Tetragonal Ti2Ni2In from first principles

The starting structure is Materials Project mp-20339.

Method
VASP relaxed the atoms and the lattice in PBE, with PBE PAW potentials (Ti_pv, Ni_pv, In_d), a 520 eV cutoff, Gaussian smearing of 0.1 eV and 4×4×4 k-points along the computed cell's own vectors. The spins are collinear and spin–orbit coupling is left out, so no moment has an orbital part. An atom's moment is the part within a sphere round it, so the atoms' moments needn't add up to the cell's.

Computing times, on virtual CPUs of a shared server
Method | k-points | Work | Runs | Total CPU time
PBE (VASP) | 4×4×4 | 1 cell of 20 atoms, relaxed | 7 | 5.1 h
A total includes any relaxation, mostly from another method's geometry, and further runs for band edges, spin states, other properties or references, whose cells and meshes can differ.

The PBE formation energy is against the pure elements, each relaxed by the same method, and has no fitted corrections. In a test on known compounds, such values lay typically 0.05 eV per atom from measured enthalpies, and over 0.18 in one case of ten. It doesn't show whether the crystal is stable against other compounds.

Structure
The crystal is tetragonal, P42/mnm (No. 136), with a = 6.932 Å, c = 6.245 Å. These and the sites are of the conventional cell, and the computed one has 20 atoms.

Element | Site | Position | Spin moment in PBE (μB)
Ti | 4f | 0.1789, 0.1789, 0 | 0.00
Ti | 4g | 0.3496, 0.6504, 0 | 0.00
Ni | 8j | 0.3732, 0.3732, 0.2843 | 0.00
In | 4d | 0, 1/2, 1/4 | 0.00

Results
Property | Method and value
Net spin moment of the 20-atom cell | PBE gives 0.00 μB
Formation energy | PBE gives −0.410 eV/atom
Volume | PBE gives 15.00 Å³ per atom

In PBE the state given has no atom with a moment of 0.1 μB or more, and no gap or one of under 0.1 eV. Its spins started with sizes of 1.5 μB on Ni. The crystal was first relaxed from a start with parallel spins, and two other patterns of signs were then tried at that geometry. Both ended with much the same moments as the first. An order that wasn't tried may lie lower. The relaxation kept the symmetry of the atoms and their starting spins. Any distortions of under 0.02 Å were then averaged out.

Experiment
The measured lattice constant a is 6.943 Å (Pottgen et al., 1996), while PBE gives 6.932 Å. The measured lattice constant c is 6.232 Å (Pottgen et al., 1996), while PBE gives 6.245 Å.